Relaxed structures: Mo4SSe7

In Mo4SSe7, one Se atom in 21 (site 3 of 7) was replaced by P or As. All runs used one cell of 36 atoms, in which the atoms and the lattice relaxed.

P substituting for Se (site 3 of 7) in Mo4SSe7 (P3m1), 1 in 21, spin-polarized, relaxed in PBE+D3(BJ) (VASP):
{"group": "P31m", "cell": {"a": 5.65, "c": 24.962}, "sites": [["Mo", "1a", 0, 0, 0.3781], ["Mo", "1a", 0, 0, 0.877], ["Mo", "2b", "1/3", "2/3", 0.3781], ["Mo", "2b", "1/3", "2/3", 0.8775], ["Mo", "3c", 0, 0.6667, 0.6231], ["Mo", "3c", 0, 0.6711, 0.123], ["P", "1a", 0, 0, 0.0614], ["S", "3c", 0, 0.6667, 0.4386], ["Se", "1a", 0, 0, 0.1913], ["Se", "1a", 0, 0, 0.5558], ["Se", "1a", 0, 0, 0.6904], ["Se", "2b", "1/3", "2/3", 0.0565], ["Se", "2b", "1/3", "2/3", 0.1903], ["Se", "2b", "1/3", "2/3", 0.5558], ["Se", "2b", "1/3", "2/3", 0.6904], ["Se", "3c", 0, 0.666, 0.81], ["Se", "3c", 0, 0.6665, 0.3102], ["Se", "3c", 0, 0.6691, 0.9446]]}

As substituting for Se (site 3 of 7) in Mo4SSe7 (P3m1), 1 in 21, relaxed in PBE+D3(BJ) (VASP):
{"group": "P31m", "cell": {"a": 5.656, "c": 25.009}, "sites": [["As", "1a", 0, 0, 0.9435], ["Mo", "1a", 0, 0, 0.1234], ["Mo", "1a", 0, 0, 0.6215], ["Mo", "2b", "1/3", "2/3", 0.123], ["Mo", "2b", "1/3", "2/3", 0.6216], ["Mo", "3c", 0, 0.3325, 0.8757], ["Mo", "3c", 0, 0.3333, 0.3771], ["S", "3c", 0, 0.3334, 0.5612], ["Se", "1a", 0, 0, 0.31], ["Se", "1a", 0, 0, 0.4443], ["Se", "1a", 0, 0, 0.8088], ["Se", "2b", "1/3", "2/3", 0.31], ["Se", "2b", "1/3", "2/3", 0.4443], ["Se", "2b", "1/3", "2/3", 0.8083], ["Se", "2b", "1/3", "2/3", 0.9423], ["Se", "3c", 0, 0.3314, 0.0561], ["Se", "3c", 0, 0.3333, 0.6893], ["Se", "3c", 0, 0.3339, 0.1904]]}
